W3Ta (P42/mmc)

W3Ta was modelled from W3Mo (P42/mmc; itself made from W by substitution) by replacing Mo by Ta.

Our DFT code relaxed the cell in PBEsol, with our DFT code's soft PAW datasets, plane waves to 420 eV, Gaussian smearing of 0.1 eV. A copy was also relaxed with the machine-learned potential MACE-MPA-0 and PBE (Quantum ESPRESSO).

Computing times, on virtual CPUs of a shared Intel Xeon (Granite Rapids) server
Method | k-points | One run
PBEsol (our DFT code) | 7×7×7 | 44 s on 1 CPU
PBE (Quantum ESPRESSO) | 7×7×7 | not given
r2SCAN (our DFT code) | 7×7×7 | 32 s on 1 CPU
MACE-MPA-0 | n/a | under 1 s on 1 CPU
One run is the wall time to compute the 8-atom cell from scratch, at fixed geometry with those k-points, plus any analysis of its bands, orbitals and charges, which differs between methods.

The resistivity is only the part that phonons cause in a perfect, ordered crystal, by the Boltzmann equation with harmonic phonons and no thermal expansion. In tests, half of 39 compounds measured 1.2 to 2 times PBEsol's, in part from their defects. A third measured more, carbides often several times as much, and a few somewhat less. Spin-orbit coupling is left out, and can matter with Ta or W: in tests with Ta, W, Re, Ir and Pt, leaving it out put the resistivity 4 to 36% low. The mean over directions is the inverse of the mean conductivity, and is near a polycrystal's value.

Method | Formation energy (eV/atom) | Volume per atom (Å³) | Resistivity from phonons at 300 K (mean over directions), in μΩ cm | Bulk modulus (GPa)
PBEsol | 0.056 | 16.36 | 26.7 | 288
MACE-MPA-0 | 0.063 | 16.78 | n/a | 258
PBE | 0.053 | 16.84 | n/a | n/a

It has no band gap in PBEsol, and the states at the Fermi level are mainly W d and Ta d.

At 0 K, PBEsol finds no imaginary vibration in a supercell of 64 atoms. In PBEsol it is unstable against its elements.

{"space_group": "P42/mmc (No. 131)", "abc_angstrom": [5.077, 5.077, 5.079], "angles": [90, 90, 90], "sites": [["Ta", "2e", 0, 0, 0.25], ["W", "4k", 0.5, 0.2503, 0], ["W", "2c", 0, 0.5, 0]]}